Computed properties of Si3Te4 (R-3m)

Si3Te4 was modelled from Sn3Te4 (R-3m) by replacing Sn by Pb, then replacing Pb by Si.

How was it computed?
The geometry is from rev-vdW-DF2 (VASP, 500 eV cutoff) under symmetry constraints.

Computing times, on virtual CPUs of a shared Intel Xeon server
Method | k-points | One run
rev-vdW-DF2 (VASP) | 11×11×11 | 1.9 min on 6 CPUs
One run is the wall time to compute the 7-atom cell from scratch, at fixed geometry with those k-points, plus any analysis of its bands, orbitals and charges, which differs between methods.

The density of states is a broadened average over interpolated bands, and can be 20% or more from the value at the Fermi level itself.

Where are the atoms?
The crystal is trigonal (R-3m). Its primitive cell in POSCAR format:
Si3Te4
1.0
1.9611 3.3968 0
-1.9611 3.3968 0
0 -2.2645 13.5503
Si Te
3 4
Direct
0 0 0
0.2444 0.2444 0.7331
0.7556 0.7556 0.2669
0.1262 0.1262 0.3785
0.8738 0.8738 0.6215
0.3749 0.3749 0.1247
0.6251 0.6251 0.8753

What is known of its stability?
In rev-vdW-DF2 it is unstable against its elements.

What does the calculation predict?
Formation energy (eV/atom): rev-vdW-DF2 gives 0.076
Volume per atom (Å³): rev-vdW-DF2 gives 25.79
Density of states at E_F (states/eV per atom): rev-vdW-DF2 gives 0.43

It has no band gap in rev-vdW-DF2, and the states at the Fermi level are mainly Te p and Si s.